Relaxed structures from a DFT study of C on Zr's site in ZrO2 (Pca21)

They can include metastable forms and reference structures, such as a clean host or a free molecule. Learned potentials proposed many of the starting structures, and made any amorphous part.

A periodic cell (CO128Zr63, charge +3, atomic moments summing to 0.9 μB), relaxed in r2SCAN:
192
Lattice="0 10.1442 10.1948 0 10.1442 -10.1948 -10.5722 10.1442 0" pbc="T T T"
O -10.563 20.179 -9.228
O -3.864 15.048 -8.916
O -6.509 15.411 -8.929
O -9.273 19.93 -8.895
O -1.896 13.019 -8.366
O -7.266 18.131 -8.418
Zr -8.088 16.382 -7.711
Zr -5.481 14.067 -7.64
Zr -2.869 11.463 -7.516
Zr -0.019 8.676 -7.38
O -1.409 10.279 -6.554
O -4.095 15.053 -6.367
O -6.751 15.428 -6.364
O -9.331 20.225 -6.416
O -8.827 17.584 -6.021
O -8.721 22.614 -6.01
O -0.773 13 -5.908
O -6.055 18.097 -5.876
O -3.41 12.364 -5.76
O -6.018 13.047 -5.823
O -3.386 17.43 -5.837
O -0.777 7.921 -5.669
Zr -2.539 8.987 -5.123
Zr -5.192 11.347 -5.075
Zr -7.773 14.011 -5.095
Zr -2.503 14.078 -5.09
Zr -10.403 16.336 -5.08
Zr -5.155 16.423 -5.098
Zr -7.766 19.128 -5.125
Zr -10.43 21.5 -5.133
O -1.246 10.345 -3.909
O -9.165 20.11 -3.868
O -1.208 5.267 -3.799
O -3.889 9.968 -3.831
O -6.544 10.329 -3.828
O -9.162 15.029 -3.821
O -3.88 15.03 -3.828
O -6.521 15.392 -3.821
O -1.221 15.377 -3.839
O -3.854 20.093 -3.812
O -6.508 20.473 -3.846
O -9.137 25.196 -3.821
O -7.225 18.083 -3.355
O -9.848 22.497 -3.362
O -1.976 7.977 -3.257
O -1.936 13.017 -3.309
O -9.845 17.401 -3.292
O -4.583 17.411 -3.293
O -1.899 18.053 -3.341
O -7.213 23.155 -3.32
O -4.606 12.324 -3.248
O -7.242 13.011 -3.241
Zr -0.113 3.895 -2.605
Zr -5.42 8.967 -2.594
Zr -0.183 8.96 -2.604
Zr -8.122 11.235 -2.584
Zr -2.811 11.335 -2.567
Zr -5.467 14.028 -2.558
Zr -0.158 14.017 -2.568
Zr -8.082 16.426 -2.557
Zr -2.791 16.395 -2.598
Zr -5.447 19.121 -2.565
Zr -8.088 21.461 -2.572
Zr -2.785 6.251 -2.524
O -4.042 9.935 -1.284
O -1.417 10.322 -1.318
O -6.629 10.39 -1.302
O -9.303 14.985 -1.259
O -4.065 15.015 -1.273
O -1.428 15.384 -1.295
O -6.663 15.465 -1.279
O -9.367 20.08 -1.307
O -4.125 20.106 -1.251
O -1.554 20.313 -1.277
O -6.73 20.475 -1.287
O -9.34 25.122 -1.298
O -1.391 5.104 -1.245
O -5.977 7.95 -0.787
O -0.731 7.905 -0.785
O -0.729 13.006 -0.757
O -3.349 17.406 -0.799
O -6.003 18.093 -0.767
O -8.645 22.466 -0.763
O -3.342 7.228 -0.709
O -3.383 12.336 -0.742
O -6.084 13.035 -0.712
O -8.628 17.392 -0.731
O -0.699 18.038 -0.719
O -3.262 22.497 -0.72
O -5.969 23.15 -0.749
O -8.598 27.463 -0.689
O -0.399 2.774 -0.509
O -8.809 12.334 -0.51
Zr -7.691 8.921 -0.137
Zr -5.127 6.239 -0.028
Zr -2.485 8.964 -0.038
Zr -5.116 11.327 -0.033
Zr -2.486 14.034 -0.008
Zr -7.651 14.193 0.029
Zr -10.397 16.408 -0.012
Zr -5.091 16.424 -0.04
Zr -2.494 19.013 -0.018
Zr -7.75 19.109 -0.017
Zr -10.408 21.463 -0.031
Zr -5.081 21.487 0.007
Zr -7.76 24.153 -0.035
Zr -10.397 26.475 -0.044
Zr -2.529 3.896 0.069
C -9.939 12.521 0.119
O -1.233 10.33 1.24
O -6.59 10.353 1.245
O -9.123 20.115 1.246
O -1.223 5.288 1.295
O -3.897 9.963 1.252
O -9.147 15.039 1.306
O -3.855 15.063 1.283
O -6.483 15.443 1.271
O -1.223 15.392 1.268
O -3.631 20.229 1.292
O -6.418 20.454 1.265
O -9.14 25.109 1.261
O -9.893 12.422 1.422
O -4.483 17.503 1.719
O -4.61 7.275 1.804
O -1.951 7.977 1.799
O -4.604 12.345 1.81
O -1.942 13.026 1.825
O -7.232 13.083 1.827
O -9.862 17.434 1.787
O -7.197 18.106 1.823
O -9.88 22.465 1.815
O -4.573 22.546 1.823
O -7.214 23.163 1.803
O -9.882 27.425 1.778
O -1.839 18.172 1.857
Zr -2.835 6.318 2.549
Zr -5.472 8.969 2.517
Zr -0.168 8.984 2.518
Zr -2.822 11.326 2.527
Zr -0.16 14.019 2.541
Zr -2.782 16.425 2.531
Zr -8.095 21.479 2.528
Zr -0.203 4.015 2.605
Zr -7.99 11.402 2.574
Zr -5.414 14.049 2.568
Zr -8.105 16.449 2.57
Zr -5.42 19.105 2.556
O -1.447 5.277 3.819
O -4.091 9.972 3.815
O -6.715 10.378 3.807
O -1.432 10.358 3.814
O -4.058 15.061 3.828
O -6.72 15.415 3.821
O -1.422 15.425 3.837
O -9.366 20.108 3.791
O -4.11 20.153 3.846
O -6.726 20.488 3.814
O -9.337 25.191 3.824
O -9.401 15.101 3.854
O -0.726 7.966 4.317
O -3.381 17.454 4.312
O -5.998 18.1 4.345
O -3.351 12.359 4.356
O -6.014 13.02 4.351
O -0.693 13.063 4.408
O -8.651 17.435 4.368
O -8.649 22.478 4.355
Zr -2.473 8.97 5.097
Zr -5.096 11.349 5.11
Zr -2.475 14.028 5.115
Zr -7.77 14.076 5.094
Zr -5.12 16.413 5.102
Zr -7.775 19.118 5.067
Zr -10.422 21.464 5.073
Zr -10.424 16.479 5.152
O -9.162 20.123 6.309
O -1.209 10.342 6.381
O -3.839 15.039 6.383
O -6.49 15.4 6.365
O -4.545 12.337 6.913
O -4.55 17.404 6.908
O -7.197 18.101 6.898
O -9.835 22.469 6.948
O -1.879 13.022 6.983
O -9.853 17.431 6.955
Zr -5.433 14.023 7.627
Zr -8.079 16.407 7.639
Zr -0.152 9.019 7.737
Zr -2.768 11.288 7.67
O -9.133 19.937 8.827
O -4.065 15.02 8.93
O -6.693 15.385 8.909

A periodic cell (CO128Zr63, charge +4), relaxed in r2SCAN:
192
Lattice="0 10.1442 10.1948 0 10.1442 -10.1948 -10.5722 10.1442 0" pbc="T T T"
O -0.828 10.098 -9.086
O -3.848 15.032 -8.901
O -6.505 15.4 -8.91
O -1.899 13.03 -8.348
O -7.188 18.075 -8.306
Zr -8.101 16.333 -7.652
Zr -5.461 14.047 -7.627
Zr -0.111 8.754 -7.496
Zr -2.841 11.432 -7.548
O -1.441 10.288 -6.468
O -9.34 20.16 -6.464
O -4.078 15.047 -6.352
O -6.718 15.435 -6.354
O -8.741 22.587 -6.053
O -0.773 12.989 -5.89
O -3.393 17.446 -5.858
O -8.738 17.482 -5.921
O -3.407 12.356 -5.79
O -6.022 13.037 -5.835
O -6.005 18.123 -5.799
O -0.759 7.934 -5.746
Zr -2.539 8.981 -5.094
Zr -5.175 11.343 -5.077
Zr -2.499 14.05 -5.076
Zr -7.767 14.054 -5.124
Zr -10.415 16.373 -5.077
Zr -5.129 16.423 -5.08
Zr -7.77 19.11 -5.115
Zr -10.436 21.463 -5.138
O -1.249 10.341 -3.868
O -9.173 20.102 -3.87
O -1.22 5.275 -3.797
O -3.904 9.957 -3.794
O -6.545 10.372 -3.776
O -9.158 15.04 -3.82
O -3.872 15.032 -3.808
O -6.516 15.409 -3.813
O -1.224 15.37 -3.815
O -3.869 20.084 -3.808
O -6.517 20.475 -3.825
O -9.154 25.16 -3.819
O -1.918 18.032 -3.382
O -9.852 22.492 -3.376
O -1.964 7.959 -3.268
O -4.603 12.35 -3.272
O -1.945 13.006 -3.285
O -7.214 13.056 -3.321
O -9.862 17.401 -3.269
O -4.576 17.403 -3.257
O -7.23 18.099 -3.306
O -7.218 23.139 -3.319
Zr -0.124 3.932 -2.602
Zr -5.468 8.945 -2.562
Zr -0.199 8.961 -2.57
Zr -8.028 11.423 -2.585
Zr -0.164 13.998 -2.555
Zr -5.438 14.059 -2.562
Zr -8.103 21.453 -2.563
Zr -2.789 6.251 -2.517
Zr -2.842 11.338 -2.538
Zr -8.083 16.436 -2.545
Zr -2.814 16.371 -2.546
Zr -5.454 19.119 -2.546
O -1.554 20.287 -1.384
O -1.478 10.304 -1.287
O -4.077 15.015 -1.252
O -6.659 15.443 -1.268
O -1.442 15.365 -1.271
O -9.389 20.094 -1.276
O -6.743 20.48 -1.261
O -9.356 25.178 -1.279
O -1.393 5.111 -1.24
O -4.183 9.981 -1.243
O -6.982 10.234 -1.241
O -9.304 14.983 -1.249
O -4.128 20.115 -1.237
O -0.732 7.909 -0.758
O -6.179 12.928 -0.833
O -3.354 17.406 -0.758
O -0.746 18.011 -0.797
O -8.663 22.492 -0.769
O -8.706 27.644 -0.82
O -3.333 7.229 -0.707
O -5.945 7.899 -0.734
O -3.417 12.354 -0.725
O -0.736 12.989 -0.744
O -8.63 17.395 -0.716
O -6.011 18.105 -0.734
O -3.26 22.476 -0.713
O -5.98 23.159 -0.731
O -8.843 12.304 -0.567
O -0.425 2.785 -0.518
Zr -5.092 6.186 -0.003
Zr -2.498 8.954 0.007
Zr -5.154 11.357 0.037
Zr -2.49 14.028 0.008
Zr -7.666 14.186 0.038
Zr -10.395 16.417 0.01
Zr -5.096 16.449 -0.005
Zr -7.761 19.114 0.013
Zr -2.488 19.076 -0.008
Zr -10.415 21.465 0.004
Zr -5.104 21.48 0.022
Zr -7.768 24.149 -0.01
Zr -10.434 26.494 -0.037
Zr -2.514 3.873 0.073
Zr -7.598 8.743 0.072
C -9.963 12.516 0.096
O -10.258 10.286 0.265
O -9.14 9.952 1.127
O -1.21 5.28 1.308
O -3.852 9.972 1.292
O -6.482 10.284 1.302
O -1.211 10.327 1.264
O -3.858 15.048 1.298
O -9.128 15.056 1.317
O -6.487 15.417 1.282
O -1.215 15.404 1.284
O -9.119 20.117 1.316
O -3.699 20.188 1.314
O -6.441 20.468 1.3
O -9.153 25.141 1.27
O -9.867 12.494 1.396
O -9.809 27.528 1.734
O -4.573 7.267 1.801
O -1.928 7.975 1.821
O -4.581 12.365 1.796
O -7.187 13.019 1.762
O -1.931 13.028 1.823
O -9.865 17.436 1.811
O -4.544 17.461 1.79
O -7.204 18.104 1.829
O -9.867 22.474 1.837
O -4.566 22.533 1.821
O -7.225 23.164 1.829
O -1.901 18.095 1.862
Zr -2.799 11.341 2.54
Zr -8.002 11.361 2.541
Zr -0.173 14.019 2.545
Zr -0.195 3.992 2.612
Zr -2.812 6.302 2.56
Zr -5.388 8.951 2.59
Zr -0.156 8.987 2.561
Zr -5.422 14.057 2.585
Zr -2.809 16.404 2.564
Zr -8.103 16.459 2.586
Zr -5.442 19.106 2.586
Zr -8.088 21.485 2.585
O -1.443 5.262 3.839
O -4.075 9.998 3.843
O -6.724 10.362 3.823
O -1.431 10.364 3.809
O -6.736 15.399 3.831
O -1.431 15.405 3.849
O -9.348 25.18 3.825
O -9.395 15.087 3.856
O -4.082 15.051 3.857
O -9.382 20.11 3.936
O -4.11 20.14 3.863
O -6.743 20.473 3.869
O -0.741 7.96 4.341
O -6.039 13.007 4.342
O -3.366 12.367 4.364
O -0.705 13.04 4.404
O -8.664 17.441 4.383
O -3.394 17.44 4.359
O -6.036 18.107 4.388
O -8.645 22.482 4.413
Zr -2.501 8.999 5.049
Zr -5.127 11.358 5.129
Zr -7.791 14.04 5.092
Zr -2.492 14.031 5.127
Zr -10.441 16.44 5.125
Zr -5.139 16.42 5.124
Zr -10.433 21.505 5.14
Zr -7.804 19.109 5.153
O -1.244 10.321 6.335
O -3.854 15.042 6.401
O -6.514 15.387 6.372
O -9.164 20.078 6.656
O -4.56 12.349 6.917
O -9.862 17.39 6.903
O -4.568 17.409 6.941
O -7.197 18.066 6.904
O -1.87 13.013 6.972
O -9.821 22.499 6.971
Zr -0.328 8.876 7.616
Zr -5.455 14.025 7.638
Zr -8.102 16.373 7.616
Zr -2.798 11.302 7.656
O -4.06 14.997 8.939
O -6.722 15.397 8.93

A periodic cell (CO64Zr31, charge +4), relaxed in r2SCAN:
96
Lattice="10.5722 0 0 5.2861 -10.1442 0 5.2861 0 -10.1948" pbc="T T T"
Zr 13.43 -6.169 -10.177
Zr 10.742 -3.986 -10.184
Zr 16.003 -3.851 -10.189
Zr 13.321 -1.268 -10.156
Zr 16.031 -8.909 -10.125
Zr 18.556 -6.266 -10.068
Zr 8.235 -1.305 -10.081
O 10.907 -9.195 -9.013
O 12.052 -10.105 -8.89
O 17.273 -5.22 -8.865
O 14.609 -4.882 -8.887
O 14.8 -10.013 -8.838
O 20.309 -9.995 -8.804
O 11.937 -5.375 -8.843
O 9.306 -4.819 -8.839
O 12.207 -0.081 -8.834
O 16.71 -7.805 -8.458
O 8.899 -7.343 -8.501
O 13.94 -7.339 -8.509
O 11.349 -2.857 -8.465
O 6.07 -2.822 -8.436
O 8.678 -2.152 -8.289
O 13.997 -2.166 -8.303
Zr 18.432 -8.874 -7.56
Zr 15.678 -6.247 -7.607
Zr 7.741 -3.855 -7.598
Zr 13.033 -3.857 -7.591
Zr 13.293 -8.939 -7.473
Zr 10.329 -6.096 -7.5
Zr 10.539 -1.223 -7.549
Zr 5.193 -1.35 -7.408
O 9.14 -9.988 -6.308
O 14.477 -10.005 -6.291
O 6.452 -5.227 -6.33
O 11.727 -5.141 -6.281
O 9.097 -4.897 -6.315
O 14.381 -4.916 -6.318
O 6.557 -0.102 -6.345
O 11.792 -0.122 -6.285
O 12.306 -7.752 -6.123
O 14.982 -7.408 -5.988
O 17.713 -7.866 -5.906
O 9.736 -7.325 -5.922
O 7.088 -2.769 -5.905
O 12.435 -2.774 -5.889
O 9.822 -2.222 -5.835
O 4.506 -2.226 -5.726
Zr 10.727 -8.938 -5.099
Zr 13.312 -6.249 -5.064
Zr 16.025 -8.934 -5.035
Zr 8.052 -6.273 -5.036
Zr 5.427 -3.899 -5.032
Zr 10.719 -3.807 -4.964
Zr 8.084 -1.195 -5.047
Zr 13.328 -1.171 -5.034
O 9.378 -9.933 -3.777
O 14.651 -9.949 -3.789
O 6.704 -5.216 -3.793
O 12.034 -5.213 -3.751
O 9.365 -4.915 -3.78
O 14.632 -4.873 -3.776
O 6.705 -0.182 -3.782
O 12.017 -0.179 -3.71
O 11.363 -7.858 -3.425
O 6.151 -7.823 -3.406
O 14.018 -7.322 -3.382
O 8.714 -7.282 -3.318
O 6.035 -2.859 -3.267
O 8.701 -2.257 -3.343
O 3.363 -2.202 -3.257
O 11.321 -2.838 -3.23
Zr 7.884 -8.965 -2.61
Zr 5.138 -6.233 -2.626
Zr 13.054 -8.965 -2.522
Zr 10.457 -6.247 -2.535
Zr 7.783 -3.884 -2.532
Zr 13.067 -3.864 -2.48
Zr 5.117 -1.197 -2.528
Zr 10.308 -1.154 -2.466
O 6.07 -9.699 -1.351
O 8.826 -0.084 -1.356
O 8.963 -10.041 -1.212
O 6.52 -5.326 -1.249
O 11.769 -5.206 -1.207
O 3.867 -5.132 -1.193
O 9.165 -4.866 -1.241
O 6.311 -0.158 -1.181
O 4.849 -7.784 -0.983
C 5.906 -8.473 -0.932
O 12.507 -7.875 -0.803
O 9.764 -7.333 -0.814
O 1.872 -2.754 -0.754
O 7.086 -7.921 -0.692
O 7.184 -2.921 -0.735
O 4.517 -2.333 -0.743
O 9.838 -2.21 -0.72

A periodic cell (CO64Zr31, charge +4), relaxed in r2SCAN:
96
Lattice="10.5722 0 0 5.2861 -10.1442 0 5.2861 0 -10.1948" pbc="T T T"
Zr 16.041 -8.909 -10.138
Zr 13.417 -6.161 -10.129
Zr 18.468 -6.247 -10.053
Zr 8.078 -1.258 -10.054
O 11.2 -7.867 -10
Zr 13.13 -1.415 -10.004
O 15.071 -0.038 -9.304
O 14.821 -9.989 -8.87
O 11.995 -5.177 -8.875
O 17.258 -5.161 -8.871
O 9.343 -4.905 -8.898
O 14.642 -4.848 -8.909
O 12.189 -0.006 -8.801
O 11.527 -2.603 -8.705
O 6.981 -0.278 -8.666
O 11.418 -7.868 -8.567
O 16.708 -7.731 -8.509
O 8.798 -7.355 -8.54
O 6.123 -2.779 -8.535
O 14.045 -7.265 -8.418
O 8.863 -2.296 -8.435
O 14.07 -2.2 -8.371
Zr 13.177 -8.952 -7.629
Zr 10.409 -6.195 -7.636
Zr 15.686 -6.195 -7.597
Zr 7.784 -3.829 -7.627
Zr 13.075 -3.836 -7.615
Zr 5.319 -1.19 -7.596
Zr 10.523 -1.173 -7.565
Zr 18.334 -8.77 -7.491
O 9.169 -9.951 -6.527
O 11.76 -5.179 -6.351
O 9.148 -4.862 -6.368
O 14.441 -9.93 -6.301
O 6.503 -5.18 -6.34
O 14.394 -4.86 -6.347
O 6.51 -0.089 -6.27
O 11.765 -0.074 -6.239
O 12.381 -7.811 -6.014
O 9.729 -7.31 -5.978
O 7.119 -2.732 -5.973
O 12.389 -2.729 -5.987
O 4.533 -2.16 -5.858
O 9.811 -2.196 -5.87
O 7.109 -7.85 -5.786
O 15.105 -7.259 -5.821
Zr 10.7 -8.914 -5.118
Zr 8.09 -6.19 -5.097
Zr 13.328 -6.245 -5.097
Zr 10.717 -3.858 -5.098
Zr 5.414 -3.809 -5.102
Zr 8.056 -1.143 -5.088
Zr 13.365 -1.136 -5.122
Zr 15.949 -8.917 -4.971
O 9.316 -9.915 -3.845
O 6.691 -5.239 -3.817
O 12.03 -5.233 -3.781
O 9.365 -4.911 -3.823
O 14.636 -4.849 -3.819
O 6.67 -0.172 -3.771
O 14.607 -9.997 -3.735
O 12.001 -0.187 -3.643
O 11.329 -7.877 -3.386
O 8.674 -2.268 -3.392
O 3.352 -2.238 -3.412
O 8.653 -7.289 -3.345
O 13.992 -7.332 -3.33
O 11.325 -2.886 -3.347
O 6.021 -2.841 -3.342
O 6.003 -7.943 -3.134
Zr 5.14 -6.181 -2.676
Zr 12.963 -8.925 -2.574
Zr 7.76 -3.885 -2.571
Zr 10.373 -1.315 -2.609
Zr 5.046 -1.207 -2.553
Zr 7.795 -8.906 -2.541
Zr 10.411 -6.235 -2.543
Zr 13.081 -3.87 -2.514
O 8.917 -10.102 -1.26
O 9.112 -4.908 -1.271
O 6.458 -5.379 -1.248
O 3.825 -5.236 -1.242
O 11.711 -5.195 -1.223
O 6.375 -0.188 -1.192
O 14.384 -9.898 -1.147
O 9.717 -7.385 -0.855
O 7.098 -2.945 -0.859
O 12.355 -2.728 -0.875
O 4.42 -2.426 -0.913
O 9.632 -2.251 -0.854
O 0.694 -0.142 -0.891
O 12.508 -7.878 -0.836
O 7.225 -8.028 -0.429
C 15.409 -10.05 -0.333
Zr 5.402 -3.949 -0.035
Zr 10.675 -3.801 -0.034

A periodic cell (CO64Zr31, charge +1, atomic moments summing to 0.9 μB), relaxed in r2SCAN:
96
Lattice="10.5722 0 0 5.2861 -10.1442 0 5.2861 0 -10.1948" pbc="T T T"
Zr 18.531 -6.256 -10.106
O 19.943 -9.63 -9.205
O 14.692 -10.001 -8.948
O 11.93 -5.338 -8.89
O 17.217 -5.249 -8.912
O 9.29 -4.875 -8.929
O 14.6 -4.851 -8.892
O 6.759 -0.235 -8.875
O 12.035 -0.159 -8.945
O 16.555 -7.907 -8.423
O 13.879 -7.297 -8.386
O 11.31 -2.88 -8.436
O 13.934 -2.081 -8.389
O 5.978 -2.893 -8.337
O 8.669 -2.208 -8.339
O 8.591 -7.173 -8.225
Zr 13.112 -9.064 -7.68
Zr 13.044 -3.876 -7.675
Zr 5.221 -1.137 -7.73
Zr 18.252 -8.892 -7.62
O 11.241 -8.099 -7.555
Zr 10.359 -6.187 -7.564
Zr 15.641 -6.245 -7.634
Zr 7.755 -3.87 -7.645
Zr 10.426 -1.213 -7.649
O 9.175 -9.933 -6.535
O 14.448 -9.973 -6.357
O 6.486 -5.255 -6.375
O 9.176 -4.848 -6.369
O 14.419 -4.849 -6.357
O 6.559 -0.277 -6.356
O 11.788 -0.162 -6.402
O 11.816 -5.24 -6.34
O 12.503 -2.847 -5.876
O 4.612 -2.149 -5.875
O 7.192 -7.952 -5.815
O 12.563 -7.987 -5.785
O 15.128 -7.248 -5.817
O 7.267 -2.923 -5.782
O 9.896 -2.175 -5.784
O 9.86 -7.153 -5.663
Zr 10.716 -8.956 -5.22
Zr 13.398 -1.153 -5.165
Zr 15.998 -8.979 -5.091
Zr 8.082 -6.254 -5.081
Zr 13.4 -6.185 -5.073
Zr 10.761 -3.868 -5.067
Zr 5.45 -3.836 -5.13
Zr 8.101 -1.209 -5.064
O 9.347 -9.948 -3.919
O 6.674 -0.163 -3.869
O 11.975 -0.179 -3.891
O 14.615 -9.952 -3.765
O 6.691 -5.263 -3.816
O 12.031 -5.224 -3.784
O 14.672 -4.871 -3.809
O 9.342 -4.841 -3.815
O 3.354 -2.213 -3.351
O 5.982 -7.961 -3.303
O 11.288 -7.934 -3.32
O 13.959 -7.256 -3.267
O 8.62 -7.233 -3.254
O 6.02 -2.862 -3.304
O 11.317 -2.882 -3.229
O 8.642 -2.168 -3.2
Zr 12.969 -8.914 -2.651
Zr 10.376 -6.255 -2.561
Zr 5.19 -6.246 -2.634
Zr 7.771 -3.887 -2.569
Zr 5.099 -1.172 -2.623
Zr 7.719 -8.954 -2.492
Zr 13.091 -3.887 -2.48
Zr 10.51 -1.175 -2.545
O 1.413 -0.39 -1.383
O 9.234 -9.953 -1.304
O 6.447 -5.276 -1.274
O 11.756 -5.265 -1.251
O 9.127 -4.871 -1.265
O 6.564 -0.229 -1.32
O 14.492 -9.755 -1.188
O 3.851 -5.166 -1.248
O 12.538 -7.963 -0.755
O 7.283 -7.899 -0.825
O 4.523 -2.305 -0.844
O 9.915 -7.247 -0.721
O 7.207 -2.951 -0.703
O 9.864 -2.112 -0.688
O 1.963 -2.971 -0.645
O 4.594 -7.802 -0.293
C 14.835 -9.002 -0.145
Zr 10.745 -8.981 -0.049
Zr 8.06 -6.319 -0.026
Zr 5.395 -3.942 -0.011
Zr 10.701 -3.883 -0.01
Zr 8.02 -1.301 -0.02
Zr 2.787 -1.154 -0.033

A periodic cell (CO64Zr31, charge +3, atomic moments summing to 0.9 μB), relaxed in r2SCAN:
96
Lattice="10.5722 0 0 5.2861 -10.1442 0 5.2861 0 -10.1948" pbc="T T T"
Zr 18.51 -6.256 -10.09
Zr 13.321 -6.032 -10.064
O 19.959 -9.636 -9.214
O 14.688 -9.991 -8.953
O 12.038 -0.165 -8.956
O 17.213 -5.223 -8.904
O 9.273 -4.871 -8.921
O 14.589 -4.813 -8.896
O 6.771 -0.181 -8.897
O 11.899 -5.267 -8.819
O 16.552 -7.885 -8.488
O 5.981 -2.861 -8.364
O 11.297 -2.849 -8.442
O 8.655 -2.193 -8.366
O 13.928 -2.056 -8.367
O 13.851 -7.216 -8.34
O 8.595 -7.182 -8.247
Zr 5.239 -1.101 -7.754
Zr 13.125 -9.033 -7.672
Zr 18.245 -8.878 -7.618
Zr 15.645 -6.252 -7.612
Zr 7.745 -3.842 -7.637
Zr 13.031 -3.801 -7.613
Zr 10.402 -1.214 -7.632
O 11.237 -8.084 -7.533
Zr 10.327 -6.173 -7.528
O 9.181 -9.913 -6.553
O 6.474 -5.243 -6.366
O 9.152 -4.833 -6.36
O 14.413 -4.836 -6.358
O 6.57 -0.263 -6.373
O 11.778 -0.139 -6.416
O 14.448 -9.95 -6.346
O 11.798 -5.215 -6.309
O 12.474 -2.826 -5.864
O 4.61 -2.141 -5.886
O 12.565 -7.973 -5.784
O 7.176 -7.944 -5.819
O 15.141 -7.234 -5.799
O 7.25 -2.911 -5.772
O 9.873 -2.168 -5.8
O 9.84 -7.134 -5.66
Zr 10.73 -8.929 -5.253
Zr 13.413 -1.151 -5.217
Zr 15.987 -8.971 -5.072
Zr 8.049 -6.237 -5.087
Zr 13.391 -6.171 -5.083
Zr 5.437 -3.833 -5.128
Zr 10.737 -3.844 -5.061
Zr 8.095 -1.2 -5.066
O 9.328 -9.936 -3.947
O 6.656 -0.159 -3.878
O 11.985 -0.208 -3.925
O 14.624 -9.964 -3.757
O 6.678 -5.273 -3.792
O 12.006 -5.226 -3.773
O 14.647 -4.869 -3.813
O 9.328 -4.837 -3.822
O 3.362 -2.214 -3.378
O 11.273 -7.927 -3.329
O 13.968 -7.279 -3.284
O 8.632 -7.238 -3.286
O 6.027 -2.9 -3.278
O 6.04 -7.99 -3.208
O 11.307 -2.872 -3.219
O 8.647 -2.175 -3.195
Zr 7.836 -9.05 -2.666
Zr 12.956 -8.918 -2.662
Zr 5.11 -1.207 -2.651
Zr 5.161 -6.263 -2.642
Zr 10.368 -6.221 -2.644
Zr 7.774 -3.878 -2.574
Zr 13.09 -3.873 -2.5
Zr 10.526 -1.149 -2.53
O 9.296 -10.025 -1.351
O 1.436 -0.244 -1.393
O 3.824 -5.173 -1.251
O 9.147 -4.888 -1.262
O 6.604 -0.305 -1.324
O 14.458 -9.758 -1.19
O 6.433 -5.412 -1.196
O 11.701 -5.322 -1.226
O 4.521 -2.325 -0.861
O 8.14 -7.882 -0.786
O 12.427 -7.948 -0.784
O 9.566 -7.453 -0.761
O 7.235 -3.044 -0.665
O 1.947 -2.941 -0.688
O 9.881 -2.087 -0.686
O 4.653 -7.826 -0.321
C 14.851 -9.016 -0.157
Zr 10.815 -9.134 -0.035
Zr 5.349 -3.936 -0.004
Zr 10.732 -3.855 -0.016
Zr 8.039 -1.344 -0.026
Zr 2.78 -1.131 -0.043

A periodic cell (CO64Zr31, charge +3, atomic moments summing to 0.9 μB), relaxed in r2SCAN:
96
Lattice="10.5722 0 0 5.2861 -10.1442 0 5.2861 0 -10.1948" pbc="T T T"
Zr 13.357 -6.169 -10.188
Zr 18.445 -6.221 -10.11
C 11.087 -9.772 -10.01
O 20.477 -10.123 -9.445
O 12.071 -10.129 -9.055
O 14.744 -9.968 -8.966
O 11.904 -5.286 -8.893
O 17.195 -5.178 -8.897
O 9.24 -4.82 -8.935
O 14.555 -4.828 -8.946
O 12.148 -0.042 -8.92
O 16.594 -7.769 -8.5
O 8.764 -7.303 -8.496
O 6.003 -2.781 -8.484
O 11.266 -2.827 -8.495
O 13.906 -7.217 -8.395
O 8.631 -2.108 -8.386
O 13.922 -2.099 -8.416
Zr 13.174 -8.921 -7.655
Zr 7.727 -3.804 -7.663
Zr 12.996 -3.794 -7.676
Zr 5.136 -1.183 -7.664
Zr 18.247 -8.784 -7.596
O 11.281 -8.006 -7.561
Zr 15.633 -6.158 -7.632
Zr 10.32 -6.131 -7.573
Zr 10.473 -1.158 -7.643
O 9.135 -9.882 -6.577
O 6.559 -0.207 -6.463
O 14.463 -9.9 -6.411
O 6.46 -5.183 -6.378
O 9.106 -4.815 -6.386
O 14.386 -4.79 -6.388
O 11.754 -5.183 -6.339
O 11.754 -0.082 -6.334
O 7.152 -2.826 -5.886
O 12.427 -2.768 -5.919
O 9.825 -2.15 -5.897
O 4.52 -2.097 -5.86
O 12.547 -7.945 -5.791
O 7.13 -7.85 -5.847
O 15.102 -7.192 -5.845
O 9.754 -7.153 -5.736
Zr 10.697 -8.908 -5.255
Zr 8.055 -1.133 -5.172
Zr 15.947 -8.887 -5.067
Zr 8.033 -6.159 -5.089
Zr 13.338 -6.134 -5.098
Zr 5.408 -3.78 -5.128
Zr 10.693 -3.8 -5.062
Zr 13.322 -1.103 -5.145
O 9.273 -9.869 -3.944
O 14.567 -9.925 -3.912
O 6.627 -0.164 -3.905
O 6.641 -5.187 -3.825
O 11.976 -5.209 -3.8
O 9.312 -4.865 -3.831
O 14.589 -4.805 -3.847
O 11.94 -0.153 -3.735
O 11.201 -7.919 -3.369
O 3.295 -2.167 -3.368
O 8.632 -2.219 -3.422
O 8.514 -7.215 -3.26
O 13.937 -7.242 -3.326
O 5.968 -2.832 -3.312
O 11.269 -2.847 -3.277
O 5.937 -7.925 -3.223
Zr 5.11 -6.165 -2.704
Zr 5.047 -1.13 -2.66
Zr 7.726 -8.912 -2.578
Zr 12.968 -8.927 -2.65
Zr 10.35 -6.26 -2.597
Zr 7.745 -3.817 -2.568
Zr 10.271 -1.135 -2.576
Zr 13.008 -3.843 -2.546
O 14.139 -10.14 -1.509
O 9.004 -10.026 -1.344
O 6.432 -5.359 -1.259
O 11.675 -5.257 -1.258
O 3.819 -5.21 -1.264
O 9.074 -4.897 -1.293
O 6.327 -0.177 -1.288
O 0.967 -0.244 -0.993
O 4.471 -2.334 -0.88
O 9.721 -2.286 -0.885
O 12.531 -7.905 -0.817
O 9.685 -7.339 -0.812
O 7.142 -2.902 -0.765
O 12.467 -2.912 -0.744
O 7.128 -8.042 -0.575
O 5.787 -8.347 -0.055
Zr 10.645 -3.85 -0.067
Zr 8.031 -1.181 -0.091
Zr 10.728 -8.921 -0.043
Zr 5.393 -3.941 -0.038
Zr 2.871 -1.277 -0.04
